Relaxed structures: Hf2Ta2C3N

One point defect at a time was put into Hf2Ta2C3N: C vacancy (next to 4 Hf and 2 Ta); Ta vacancy. The perfect cell has 32 atoms. Its lattice was held, and the atoms relaxed.

A neutral C vacancy (next to 4 Hf and 2 Ta) in Hf2Ta2C3N (Pmmm), 32-atom cell, relaxed in r2SCAN:
{"group": "Fmm2", "cell": {"a": 8.964, "b": 12.878, "c": 12.883}, "sites": [["C", "4a", 0, 0, 0.2537], ["C", "4a", 0, 0, 0.7509], ["C", "4a", 0, 0, 0.9994], ["C", "8c", 0, 0.2488, 0.4985], ["C", "8c", 0, 0.2498, 0.751], ["C", "16e", 0.2498, 0.1247, 0.6243], ["Hf", "8c", 0, 0.1253, 0.8751], ["Hf", "8c", 0, 0.1254, 0.1258], ["Hf", "8c", 0, 0.1273, 0.6274], ["Hf", "8c", 0, 0.1275, 0.3726], ["N", "16e", 0.2491, 0.1239, 0.3758], ["Ta", "8b", 0.25, 0.25, 0.0099], ["Ta", "8b", 0.25, 0.25, 0.2442], ["Ta", "8d", 0.2364, 0, 0.0051], ["Ta", "8d", 0.2475, 0, 0.7393]]}

A neutral C vacancy (next to 4 Hf and 2 Ta) in Hf2Ta2C3N (Pmmm), 32-atom cell, relaxed in PBEsol:
{"group": "Fmm2", "cell": {"a": 8.928, "b": 12.784, "c": 12.791}, "sites": [["C", "4a", 0, 0, 0.2532], ["C", "4a", 0, 0, 0.7504], ["C", "4a", 0, 0, 0.9998], ["C", "8c", 0, 0.2487, 0.4987], ["C", "8c", 0, 0.2498, 0.7508], ["C", "16e", 0.2497, 0.1246, 0.6242], ["Hf", "8c", 0, 0.1252, 0.8751], ["Hf", "8c", 0, 0.1254, 0.1257], ["Hf", "8c", 0, 0.1273, 0.6274], ["Hf", "8c", 0, 0.1275, 0.3726], ["N", "16e", 0.249, 0.1238, 0.3759], ["Ta", "8b", 0.25, 0.25, 0.0084], ["Ta", "8b", 0.25, 0.25, 0.2453], ["Ta", "8d", 0.2365, 0, 0.0042], ["Ta", "8d", 0.2481, 0, 0.7407]]}

A neutral Ta vacancy in Hf2Ta2C3N (Pmmm), 32-atom cell, relaxed in r2SCAN:
{"group": "Fmm2", "cell": {"a": 8.964, "b": 12.878, "c": 12.883}, "sites": [["C", "8b", 0.25, 0.25, 0.0013], ["C", "8b", 0.25, 0.25, 0.2493], ["C", "8c", 0, 0.127, 0.8741], ["C", "8c", 0, 0.1285, 0.3705], ["C", "8d", 0.2356, 0, 0.0028], ["C", "8d", 0.2499, 0, 0.7492], ["Hf", "16e", 0.2459, 0.1233, 0.3765], ["Hf", "16e", 0.249, 0.123, 0.6229], ["N", "8c", 0, 0.1252, 0.1265], ["N", "8c", 0, 0.1356, 0.6307], ["Ta", "4a", 0, 0, 0.2624], ["Ta", "4a", 0, 0, 0.756], ["Ta", "4a", 0, 0, 0.9911], ["Ta", "8c", 0, 0.245, 0.7536], ["Ta", "8c", 0, 0.2466, 0.4925]]}

A neutral Ta vacancy in Hf2Ta2C3N (Pmmm), 32-atom cell, relaxed in PBEsol:
{"group": "Fmm2", "cell": {"a": 8.928, "b": 12.784, "c": 12.791}, "sites": [["C", "8b", 0.25, 0.25, 0.0012], ["C", "8b", 0.25, 0.25, 0.2493], ["C", "8c", 0, 0.1265, 0.8741], ["C", "8c", 0, 0.1276, 0.3717], ["C", "8d", 0.237, 0, 0.0022], ["C", "8d", 0.2498, 0, 0.2492], ["Hf", "16e", 0.2468, 0.1235, 0.3763], ["Hf", "16e", 0.2487, 0.1233, 0.6232], ["N", "8c", 0, 0.1249, 0.1264], ["N", "8c", 0, 0.1338, 0.6301], ["Ta", "4a", 0, 0, 0.2612], ["Ta", "4a", 0, 0, 0.754], ["Ta", "4a", 0, 0, 0.9925], ["Ta", "8c", 0, 0.2463, 0.7533], ["Ta", "8c", 0, 0.2466, 0.4936]]}
